Computed properties of Pt2AuAg (P2/m)

The starting structure is that of PtAu (R-3m), with 1/2 of the Au replaced by Ag in one ordered arrangement.

Method
VASP relaxed the cell in PBEsol, with PBE PAW potentials (Ag, Pt, Au), a 450 eV cutoff, Gaussian smearing of 0.1 eV. A copy was also relaxed with the machine-learned potential PET-MAD-S 1.6.

Computing times, on virtual CPUs of a shared server
Method | k-points | One run
PBEsol (VASP) | 9×14×9 | 3.8 min on 2 CPUs
PET-MAD-S 1.6 | n/a | under 1 s on 1 CPU
One run is the wall time to compute the 4-atom cell from scratch, at fixed geometry with those k-points, plus any analysis of its bands, orbitals and charges, which differs between methods.

The density of states is a broadened average over interpolated bands, and can be 20% or more from the value at the Fermi level itself. The Fermi velocity is from interpolated bands, which at times puts it 10 to 20% too low. The k-mesh alone can make changes of about 3% in the density of states, so its trend here is hardly resolved.

Structure
data_Pt2AuAg
_symmetry_space_group_name_H-M 'P2/m'
_symmetry_Int_Tables_number 10
_cell_length_a 4.833
_cell_length_b 2.785
_cell_length_c 4.953
_cell_angle_alpha 90
_cell_angle_beta 109.17
_cell_angle_gamma 90
loop_
_atom_site_label
_atom_site_fract_x
_atom_site_fract_y
_atom_site_fract_z
Ag1 0.5 0.5 0
Pt1 0.5 0 0.5
Pt2 0 0.5 0.5
Au1 0 0 0

Properties
Property | Method and value
Formation energy (eV/atom) | PBEsol gives −0.028, PET-MAD-S 1.6 gives −0.026
Volume per atom (Å³) | PBEsol gives 15.74, PET-MAD-S 1.6 gives 16.19
Bulk modulus (GPa) | PET-MAD-S 1.6 gives 172
Density of states at E_F (states/eV per atom) | PBEsol gives 0.49
Mean Fermi velocity (10⁵ m/s) | PBEsol gives 6.2

It has no band gap in PBEsol, and the states at the Fermi level are mainly Pt d. With 12×19×11 k-points in place of 9×14×9, PBEsol gives a mean Fermi velocity of 6.7 × 10⁵ m/s.

Stability
At 0 K, PET-MAD-S 1.6 finds no imaginary vibration in a supercell of 64 atoms.